Relaxed structures: Ca2Pt6Si

In Ca2Pt6Si, every Ca atom was replaced by Sr, Cd, Ba or Eu. Each began in the structure of Ca2Pt6Si, and the atoms and the lattice relaxed within its symmetry.

Ca2Pt6Si (C2/m), relaxed in r2SCAN:
{"group": "C2/m", "cell": {"a": 9.611, "b": 5.562, "c": 6.129, "beta": 104.5}, "sites": [["Ca", "4i", 0.1435, 0.5, 0.8572], ["Pt", "4i", 0.1163, 0, 0.6949], ["Pt", "8j", 0.1354, 0.2551, 0.3043], ["Si", "2a", 0, 0, 0]]}

Cd2Pt6Si (C2/m), relaxed in r2SCAN:
{"group": "C2/m", "cell": {"a": 9.467, "b": 5.545, "c": 6.0, "beta": 105.28}, "sites": [["Cd", "4i", 0.1451, 0.5, 0.8637], ["Pt", "4i", 0.1188, 0, 0.6973], ["Pt", "8j", 0.133, 0.2565, 0.2977], ["Si", "2a", 0, 0, 0]]}

Ba2Pt6Si (C2/m), relaxed in r2SCAN:
{"group": "C2/m", "cell": {"a": 10.048, "b": 5.844, "c": 6.277, "beta": 105.08}, "sites": [["Ba", "4i", 0.137, 0.5, 0.8401], ["Pt", "4i", 0.1106, 0, 0.6915], ["Pt", "8j", 0.1389, 0.247, 0.3125], ["Si", "2a", 0, 0, 0]]}

Eu2Pt6Si (C2/m), spin-polarized, relaxed in r2SCAN:
{"group": "C2/m", "cell": {"a": 9.763, "b": 5.647, "c": 6.142, "beta": 104.6}, "sites": [["Eu", "4i", 0.1417, 0.5, 0.8507], ["Pt", "4i", 0.1171, 0, 0.6967], ["Pt", "8j", 0.1357, 0.2542, 0.3064], ["Si", "2a", 0, 0, 0]]}

Ba2Pt6Si (C2/m), held on the lattice of Ca2Pt6Si, relaxed in PBEsol:
{"group": "C2/m", "cell": {"a": 9.543, "b": 5.531, "c": 6.09, "beta": 104.4}, "sites": [["Ba", "4i", 0.1422, 0.5, 0.8516], ["Pt", "4i", 0.1146, 0, 0.691], ["Pt", "8j", 0.1359, 0.2536, 0.3162], ["Si", "2a", 0, 0, 0]]}

Ba2Pt6Si (C2/m), held on the lattice of Ca2Pt6Si, relaxed in r2SCAN:
{"group": "C2/m", "cell": {"a": 9.611, "b": 5.562, "c": 6.128, "beta": 104.5}, "sites": [["Ba", "4i", 0.1414, 0.5, 0.8498], ["Pt", "4i", 0.1137, 0, 0.6918], ["Pt", "8j", 0.1364, 0.2526, 0.3151], ["Si", "2a", 0, 0, 0]]}
